Relaxed structures: Ge3N4

In Ge3N4, one Ge atom in 12 was replaced by B or Ga. All runs used one cell of 28 atoms, in which the atoms and the lattice relaxed.

B substituting for Ge in Ge3N4 (I-43d), 1 in 12, spin-polarized, relaxed in PBEsol (VASP):
{"group": "P-4", "cell": {"a": 6.742, "c": 6.684}, "sites": [["B", "1b", 0, 0, 0.5], ["Ge", "1c", 0.5, 0.5, 0], ["Ge", "2g", 0, 0.5, 0.2421], ["Ge", "4h", 0.1226, 0.244, 0.8606], ["Ge", "4h", 0.2446, 0.6404, 0.6194], ["N", "4h", 0.0246, 0.7239, 0.0909], ["N", "4h", 0.0256, 0.8053, 0.6337], ["N", "4h", 0.2209, 0.478, 0.3997], ["N", "4h", 0.2718, 0.4766, 0.8432]]}

Ga substituting for Ge in Ge3N4 (I-43d), 1 in 12, spin-polarized, relaxed in PBEsol (VASP):
{"group": "P-4", "cell": {"a": 6.81, "c": 6.86}, "sites": [["Ga", "1b", 0, 0, 0.5], ["Ge", "1c", 0.5, 0.5, 0], ["Ge", "2g", 0, 0.5, 0.2525], ["Ge", "4h", 0.1227, 0.2508, 0.8752], ["Ge", "4h", 0.2478, 0.6223, 0.6271], ["N", "4h", 0.0259, 0.7691, 0.6551], ["N", "4h", 0.0266, 0.7235, 0.1002], ["N", "4h", 0.2248, 0.4721, 0.4022], ["N", "4h", 0.2788, 0.4712, 0.8492]]}
